Crystal record: CdScAlSe3Te (P1)

CdScAlSe3Te was modelled from CdInAlSe3Te (P1) by replacing In by Sc.

The geometry is from r2SCAN (our DFT code, 500 eV cutoff). Single-point runs followed with G0W0@r2SCAN (VASP). Values from PBEsol (our DFT code) follow a separate relaxation.

Computing times, on virtual CPUs of a shared Intel Xeon server
Method | k-points | One run
r2SCAN (our DFT code) | 5×5×4 | 4.3 min on 1 CPU
PBEsol (our DFT code) | 5×5×4 | 2.6 min on 1 CPU
r2SCAN+rVV10+SOC (our DFT code) | 5×5×4 | 4.9 min on 2 CPUs
M06 (VASP) | 3×3×3 | not given
HSE06 (VASP) | 3×3×3 | not given
G0W0@r2SCAN (VASP) | 3×3×3 | not given
evGW0@r2SCAN (VASP) | 2×2×2 | not given
One run is the wall time to compute the 7-atom cell from scratch, at fixed geometry with those k-points, plus any analysis of its bands, orbitals and charges, which differs between methods.

The G0W0@r2SCAN gap is rough, as its basis and k-mesh aren't fully converged. Spin-orbit coupling is left out of the properties listed below, though the crystal holds Te.

The crystal is triclinic (P1). Its primitive cell in extended XYZ format, in Å:
7
Lattice="5.8684 -0.0131 0.0204 -0.1139 -0.0146 -5.9219 -2.8541 5.9761 2.8572" pbc="T T T"
Al 2.793 0.013 -3.045
Se -1.469 4.507 -1.44
Se 1.564 1.497 -1.609
Se 4.115 1.48 -4.418
Cd 3.001 5.961 2.853
Sc -0.165 2.877 -2.946
Te 1.484 4.326 1.133

At 0 K, r2SCAN finds no imaginary vibration at the zone centre.

Band gap (eV): r2SCAN gives 1.84, G0W0@r2SCAN gives 2.91, PBEsol gives 1.43
Formation energy (eV/atom): r2SCAN gives −1.072, PBEsol gives −0.844
Volume per atom (Å³): r2SCAN gives 29.60, PBEsol gives 28.29
Mean static permittivity: r2SCAN gives 9.4, PBEsol gives 10.5
Harmonic-mean electron mass (m_e): r2SCAN gives 0.566

In r2SCAN the gap is indirect; the valence edge is mainly Te p and Se p; the conduction edge is mainly Sc d. The self-consistent evGW0@r2SCAN in the program VASP gives a band gap of 3.08 eV.